Computed properties of TlAg2PS4 (I-42m)

This crystal was modelled from KAg2PS4 (I-42m) by replacing K by Tl.

ABINIT relaxed the cell in PBEsol, with JTH v2.0 PAW datasets, a 34 Ha cutoff and 0.02 eV Gaussian smearing. That geometry also served for LAK (VASP). A copy was also relaxed with the machine-learned potential PET-OMat-S and PBE (VASP).

Computing times, on virtual CPUs of a shared server
Method | k-points | One run
PBEsol (ABINIT) | 5×5×5 | 2.4 min on 12 CPUs
PBE (VASP) | 5×5×5 | not given
LAK (VASP) | 5×5×5 | not given
PET-OMat-S | n/a | under 1 s on 1 CPU
One run is the wall time to compute the 8-atom cell from scratch, at fixed geometry with those k-points, plus any analysis of its bands, orbitals and charges, which differs between methods.

Spin-orbit coupling is left out of the properties listed below, though the crystal holds Tl. The formation energy's elemental references include orthorhombic P and the S8 molecule.

The crystal is tetragonal (I-42m). Its primitive cell in extended XYZ format, in Å:
8
Lattice="-3.2778 -4.0542 -3.2778 3.2778 -4.0542 3.2778 -3.2778 4.0542 3.2778" pbc="T T T"
P 0 0 0
S 2.069 -5.207 2.069
S -2.069 -5.207 -2.069
S -2.069 -2.901 2.069
S -1.209 1.153 1.209
Tl 0 -4.054 0
Ag 0 -2.027 3.278
Ag -3.278 -2.027 0

Tl has 8 S at 3.15 to 3.37 Å; Ag has 4 S at 2.55 Å; P has 4 S at 2.06 Å.

Property | Method and value
Band gap (eV) | LAK gives 2.06, PBE gives 1.53
Formation energy (eV/atom) | PBEsol gives −0.271, PET-OMat-S gives −0.283, PBE gives −0.269
Volume per atom (Å³) | PBEsol gives 21.78, PET-OMat-S gives 23.48, PBE gives 23.49
Bulk modulus (GPa) | PET-OMat-S gives 37
Harmonic-mean hole mass (m_e) | LAK gives 0.53

At 0 K, PET-OMat-S finds no imaginary vibration in a supercell of 64 atoms.